Relaxed structures: Ti4AlSi3

Biaxial strain was applied to Ti4AlSi3 in the (010) plane. Positive strain is tensile. Indices refer to the conventional cell of the ordered crystal (Pm). The atoms and the rest of the lattice relaxed, so that the only stress is the imposed one.

Ti4AlSi3 (Pm), -0.8% biaxial strain in the (010) plane, relaxed in r2SCAN (VASP):
{"group": "Pm", "cell": {"a": 5.021, "b": 3.679, "c": 6.547, "beta": 90.14}, "sites": [["Al", "1a", 0.1529, 0, 0.5416], ["Si", "1a", 0.3494, 0, 0.0427], ["Si", "1b", 0.6382, 0.5, 0.9577], ["Si", "1b", 0.8581, 0.5, 0.4572], ["Ti", "1a", 0.638, 0, 0.6823], ["Ti", "1a", 0.8653, 0, 0.1729], ["Ti", "1b", 0.1219, 0.5, 0.8317], ["Ti", "1b", 0.3762, 0.5, 0.3139]]}

Ti4AlSi3 (Pm), -0.8% biaxial strain in the (010) plane, relaxed in PBEsol (VASP):
{"group": "Pm", "cell": {"a": 4.994, "b": 3.665, "c": 6.496, "beta": 90.16}, "sites": [["Al", "1a", 0.1553, 0, 0.542], ["Si", "1a", 0.3474, 0, 0.0428], ["Si", "1b", 0.6394, 0.5, 0.9575], ["Si", "1b", 0.8566, 0.5, 0.457], ["Ti", "1a", 0.6397, 0, 0.6825], ["Ti", "1a", 0.8641, 0, 0.1732], ["Ti", "1b", 0.122, 0.5, 0.8317], ["Ti", "1b", 0.3754, 0.5, 0.3134]]}

Ti4AlSi3 (Pm), -1.6% biaxial strain in the (010) plane, relaxed in r2SCAN (VASP):
{"group": "Pm", "cell": {"a": 4.981, "b": 3.701, "c": 6.495, "beta": 90.14}, "sites": [["Al", "1a", 0.1531, 0, 0.5412], ["Si", "1a", 0.3491, 0, 0.0425], ["Si", "1b", 0.6383, 0.5, 0.9578], ["Si", "1b", 0.8585, 0.5, 0.4577], ["Ti", "1a", 0.6387, 0, 0.6827], ["Ti", "1a", 0.864, 0, 0.1731], ["Ti", "1b", 0.1231, 0.5, 0.8309], ["Ti", "1b", 0.3751, 0.5, 0.3141]]}

Ti4AlSi3 (Pm), -1.6% biaxial strain in the (010) plane, relaxed in PBEsol (VASP):
{"group": "Pm", "cell": {"a": 4.954, "b": 3.688, "c": 6.444, "beta": 90.16}, "sites": [["Al", "1a", 0.1555, 0, 0.5417], ["Si", "1a", 0.3471, 0, 0.0426], ["Si", "1b", 0.6396, 0.5, 0.9576], ["Si", "1b", 0.8569, 0.5, 0.4574], ["Ti", "1a", 0.6405, 0, 0.6829], ["Ti", "1a", 0.8629, 0, 0.1735], ["Ti", "1b", 0.1233, 0.5, 0.8308], ["Ti", "1b", 0.3742, 0.5, 0.3135]]}

Ti4AlSi3 (Pm), -2.4% biaxial strain in the (010) plane, relaxed in r2SCAN (VASP):
{"group": "Pm", "cell": {"a": 4.94, "b": 3.723, "c": 6.442, "beta": 90.14}, "sites": [["Al", "1a", 0.1534, 0, 0.5409], ["Si", "1a", 0.3487, 0, 0.0422], ["Si", "1b", 0.6385, 0.5, 0.9579], ["Si", "1b", 0.8588, 0.5, 0.4581], ["Ti", "1a", 0.6396, 0, 0.6831], ["Ti", "1a", 0.8628, 0, 0.1734], ["Ti", "1b", 0.1242, 0.5, 0.8302], ["Ti", "1b", 0.374, 0.5, 0.3142]]}

Ti4AlSi3 (Pm), -2.4% biaxial strain in the (010) plane, relaxed in PBEsol (VASP):
{"group": "Pm", "cell": {"a": 4.913, "b": 3.711, "c": 6.391, "beta": 90.16}, "sites": [["Al", "1a", 0.1558, 0, 0.5413], ["Si", "1a", 0.3467, 0, 0.0424], ["Si", "1b", 0.64, 0.5, 0.9577], ["Si", "1b", 0.8571, 0.5, 0.4578], ["Ti", "1a", 0.6414, 0, 0.6834], ["Ti", "1a", 0.8615, 0, 0.1739], ["Ti", "1b", 0.1247, 0.5, 0.83], ["Ti", "1b", 0.3729, 0.5, 0.3135]]}

Ti4AlSi3 (Pm), -2.4% biaxial strain in the (010) plane, other dimensions held, relaxed in r2SCAN (VASP):
{"group": "Pm", "cell": {"a": 4.94, "b": 3.657, "c": 6.442, "beta": 90.14}, "sites": [["Al", "1a", 0.1538, 0, 0.5415], ["Si", "1a", 0.3488, 0, 0.0424], ["Si", "1b", 0.6385, 0.5, 0.9578], ["Si", "1b", 0.858, 0.5, 0.4575], ["Ti", "1a", 0.6387, 0, 0.6822], ["Ti", "1a", 0.8643, 0, 0.1734], ["Ti", "1b", 0.1229, 0.5, 0.8306], ["Ti", "1b", 0.375, 0.5, 0.3145]]}

Ti4AlSi3 (Pm), -2.4% biaxial strain in the (010) plane, other dimensions held, relaxed in PBEsol (VASP):
{"group": "Pm", "cell": {"a": 4.913, "b": 3.642, "c": 6.391, "beta": 90.16}, "sites": [["Al", "1a", 0.1561, 0, 0.542], ["Si", "1a", 0.3468, 0, 0.0426], ["Si", "1b", 0.6398, 0.5, 0.9575], ["Si", "1b", 0.8564, 0.5, 0.4572], ["Ti", "1a", 0.6403, 0, 0.6824], ["Ti", "1a", 0.8632, 0, 0.1737], ["Ti", "1b", 0.1231, 0.5, 0.8306], ["Ti", "1b", 0.3742, 0.5, 0.314]]}
